Computed properties of Nb3W2 (R-3m)

This crystal was modelled from Ta3Mo2 (R-3m) by replacing Mo by W, then replacing Ta by Nb.

Method
The geometry is from r2SCAN (500 eV cutoff) under symmetry constraints. Values from the hybrid HSE06, PBEsol and the machine-learned potential PET-OMAD-S follow a separate relaxation.

Computing times, on virtual CPUs of a shared AMD EPYC server
Method | k-points | One run
r2SCAN | 9×9×9 | 31 s on 1 CPU
PBEsol | 9×9×9 | 29 s on 1 CPU
r2SCAN+SOC | 9×9×9 | 63 s on 1 CPU
HSE06 | 7×7×7 | 30 s on 4 CPUs
PET-OMAD-S | n/a | under 1 s on 1 CPU
PBEsol+DMFT (w2dynamics) | 12×12×12 | not given
One run is the wall time to compute the 5-atom cell from scratch, at fixed geometry with those k-points, plus any analysis of its bands, orbitals and charges, which differs between methods. DMFT's k-points and times are for primitive cells, which can have fewer atoms, and one run covers its bands and all the iterations of its loop.

HSE06 tends to make a metal's bands too wide and its moments too large, so a GGA is often nearer to measurement. The density of states is a broadened average over interpolated bands, and can be 20% or more from the value at the Fermi level itself.

Structure
data_Nb3W2
_symmetry_space_group_name_H-M 'R-3m'
_symmetry_Int_Tables_number 166
_cell_length_a 4.545
_cell_length_b 4.545
_cell_length_c 14.296
_cell_angle_alpha 90
_cell_angle_beta 90
_cell_angle_gamma 120
loop_
_atom_site_label
_atom_site_fract_x
_atom_site_fract_y
_atom_site_fract_z
W1 0 0 0.4022
Nb1 0 0 0
Nb2 0 0 0.2039

Properties
Property | Method and value
Formation energy (eV/atom) | r2SCAN gives −0.041, HSE06 gives −0.049, PBEsol gives −0.050, PET-OMAD-S gives −0.030
Volume per atom (Å³) | r2SCAN gives 17.05, HSE06 gives 16.89, PBEsol gives 16.66, PET-OMAD-S gives 16.76
Bulk modulus (GPa) | HSE06 gives 232, PBEsol gives 233, PET-OMAD-S gives 197
Density of states at E_F (states/eV per atom) | r2SCAN gives 0.78, HSE06 gives 0.61, PBEsol gives 0.76
Shear modulus (GPa) | PBEsol gives 68, PET-OMAD-S gives 58
Debye temperature from elasticity (K) | PBEsol gives 301, PET-OMAD-S gives 279
Highest phonon at Γ (cm⁻¹) | r2SCAN gives 242, HSE06 gives 247, PBEsol gives 241, PET-OMAD-S gives 218

It has no band gap in r2SCAN, and the states at the Fermi level are mainly Nb d and W d. It has none in HSE06 either. Dynamical mean-field theory (PBEsol+DMFT in w2dynamics; U = 3 eV and J = 0.48 eV on Nb d) describes the paramagnet at 600 K. Such results depend on U and J. The paramagnet is a Fermi liquid. It has a mass enhancement of 1.1 and no large unscreened d moment.

Stability
At 0 K, r2SCAN finds no imaginary vibration at the zone centre.